Cubic YTiInGa from first principles

This crystal was modelled from YScInGa (F-43m) by replacing Sc by Ti.

Our DFT code relaxed the cell in r2SCAN, with our DFT code's soft PAW datasets, plane waves to 500 eV, Gaussian smearing of 0.1 eV. That geometry also served for the hybrid HSE06 (our DFT code). A copy was also relaxed with PBEsol (our DFT code).

Computing times, on virtual CPUs of a shared AMD EPYC server
Method | k-points | One run
r2SCAN (our DFT code) | 9×9×9 | 44 s on 1 CPU
r2SCAN (VASP) | 9×9×9 | not given
PBEsol (our DFT code) | 9×9×9 | 26 s on 1 CPU
r2SCAN+D3(BJ) (our DFT code) | 9×9×9 | 22 s on 1 CPU
HSE06 (our DFT code) | 7×7×7 | 39 s on 4 CPUs
PBEsol+DMFT (w2dynamics) | 16×16×16 | not given
One run is the wall time to compute the 4-atom cell from scratch, at fixed geometry with those k-points, plus any analysis of its bands, orbitals and charges, which differs between methods. DMFT's k-points and times are for primitive cells, which can have fewer atoms, and one run covers its bands and all the iterations of its loop.

A machine-learned potential finds that this structure, once disturbed, distorts and gains at least 55 meV per atom. r2SCAN tends to overstate a metal's moments. HSE06 tends to make a metal's bands too wide and its moments too large, so a GGA is often nearer to measurement. The density of states is a broadened average over interpolated bands, and can be 20% or more from the value at the Fermi level itself. Bulk YTiInGa was computed with parallel spins. At its relaxed geometry under PBEsol, the lower of two antiparallel starts ends about 25 meV per magnetic atom lower, so the moment, gap and stability given are not the ground state's. That test may not hold for r2SCAN, which finds much larger moments.

The crystal is cubic (F-43m). Its primitive cell in extended XYZ format, in Å:
4
Lattice="0 3.4995 3.4995 3.4995 0 3.4995 3.4995 3.4995 0" pbc="T T T"
Ti 3.5 3.5 3.5
Ga 1.75 1.75 1.75
Y 0 0 0
In 5.249 5.249 5.249

At 0 K, PBEsol finds it unstable against strain, though SOGGA in the program VASP finds no imaginary vibration at the zone centre.

Formation energy (eV/atom): r2SCAN gives −0.361, PBEsol gives −0.289
Spin moment per atom (μB): r2SCAN gives 0.46, HSE06 gives 0.47, PBEsol gives 0.25
Volume per atom (Å³): r2SCAN gives 21.43, PBEsol gives 20.41
Density of states at E_F (states/eV per atom): r2SCAN gives 0.63, HSE06 gives 0.39, PBEsol gives 1.09
Highest phonon at Γ (cm⁻¹): PBEsol gives 181

It has no band gap in r2SCAN. It has none in HSE06 either. Dynamical mean-field theory (PBEsol+DMFT in w2dynamics; U = 3.7 eV and J = 0.57 eV on Ti d) describes the paramagnet at 600 K. Such results depend on U and J. The paramagnet is a metal whose quasiparticles are damped, so its mass enhancement is rough. It has a mass enhancement of 1.9 and unscreened d moments of up to 1.0 μB.